Computed properties of CaPdBi (F-43m)

This crystal was modelled from LaPdBi (F-43m) by replacing La by Ca.

VASP relaxed the cell in r2SCAN, with PBE PAW potentials (Ca_sv, Pd, Bi_d), a 450 eV cutoff, Gaussian smearing of 0.1 eV. A copy was also relaxed with PBEsol (VASP).

Computing times, on virtual CPUs of a shared Intel Xeon server
Method | k-points | One run
r2SCAN (VASP) | 9×9×9 | not given
PBEsol (VASP) | 9×9×9 | not given
rSCAN (GPAW) | 9×9×9 | 2.1 min on 2 CPUs
MS-B86bl (VASP) | 9×9×9 | not given
HSE06 (VASP) | 8×8×8 | not given
One run is the wall time to compute the 3-atom cell from scratch, at fixed geometry with those k-points, plus any analysis of its bands, orbitals and charges, which differs between methods. HSE06 (VASP) takes its exact exchange from every second k-point along each axis.

The thermal expansion is from quasi-harmonic theory to first order, for the perfect crystal. Against 74 measured crystals, r2SCAN's mean coefficient was typically 10% off, and one time in ten 30% or more. PBEsol's was no worse, at 9% and 21%. The phonons were computed in supercells, with k-meshes of their own and a smearing of 0.3 eV. The learned potential's expansion is only a rough guide: typically 10% off PBEsol's, and at times a third or more. A metal's electrons add a small part, which the learned potential leaves out. The heat capacity is that of harmonic phonons and any free electrons at the static lattice, with the work of expansion. Against 65 measured crystals, the heat capacity in r2SCAN or PBEsol was typically 1.5% off, and one time in ten 5% or more.

The crystal is cubic (F-43m). Its primitive cell in extended XYZ format, in Å:
3
Lattice="0 3.3798 3.3798 3.3798 0 3.3798 3.3798 3.3798 0" pbc="T T T"
Pd 5.07 5.07 5.07
Ca 0 0 0
Bi 3.38 3.38 3.38

Property | r2SCAN | PBEsol
Formation energy (eV/atom) | −0.776 | −0.712
Volume per atom (Å³) | 25.74 | 25.01
Mean linear thermal expansion coefficient at 300 K (10⁻⁶/K) | 16.8 | 15.8
Heat capacity at constant pressure at 300 K (J/(K·mol of atoms)) | 25.4 | 25.3

It has no band gap in r2SCAN, and the states at the Fermi level are mainly Pd d and Bi p. It has none in HSE06 either.

At 0 K, r2SCAN finds no imaginary vibration at the zone centre.